Relaxed structures: NaYbS2

Films of NaYbS2 with (11-20) faces were cut to different thicknesses. Each has the bulk's composition, and bare surfaces. The in-plane lattice was held at the bulk's, and all atoms relaxed.

The (11-20) surface of NaYbS2 (R-3m), 3.9 Å film, relaxed in PBE (VASP):
8
Lattice="7.0395 0 0 -2.1762 6.4204 0 0 0 14.957" pbc="T T F"
S 1.454 1.41 6.378
S 3.41 5.01 6.378
Na -1.088 3.21 6.681
Yb 3.52 0 7.101
Yb 2.432 3.21 7.856
Na 0 0 8.276
S 4.498 1.8 8.579
S 0.366 4.62 8.579

The (11-20) surface of NaYbS2 (R-3m), 5.9 Å film, relaxed in PBE (VASP):
12
Lattice="7.0395 0 0 -2.1762 6.4204 0 0 0 16.9139" pbc="T T F"
S 1.52 1.572 6.466
Na -1.088 3.21 6.495
S 3.343 4.849 6.466
Yb 3.52 0 6.732
Na 0 0 8.457
S 4.64 1.601 8.457
Yb 2.432 3.21 8.457
S 0.223 4.819 8.457
Yb 3.52 0 10.182
S 1.52 1.572 10.448
Na -1.088 3.21 10.419
S 3.343 4.849 10.448

The (11-20) surface of NaYbS2 (R-3m), 7.8 Å film, relaxed in PBE (VASP):
16
Lattice="7.0395 0 0 -2.1762 6.4204 0 0 0 18.8709" pbc="T T F"
S 1.506 1.546 6.414
S 3.357 4.874 6.414
Na -1.088 3.21 6.616
Yb 3.52 0 6.874
Na 0 0 8.245
Yb 2.432 3.21 8.201
S 4.597 1.601 8.527
S 0.267 4.819 8.527
S 1.355 1.609 10.344
S 3.508 4.812 10.344
Na -1.088 3.21 10.625
Yb 3.52 0 10.67
Yb 2.432 3.21 11.997
Na 0 0 12.254
S 4.445 1.664 12.457
S 0.418 4.757 12.457
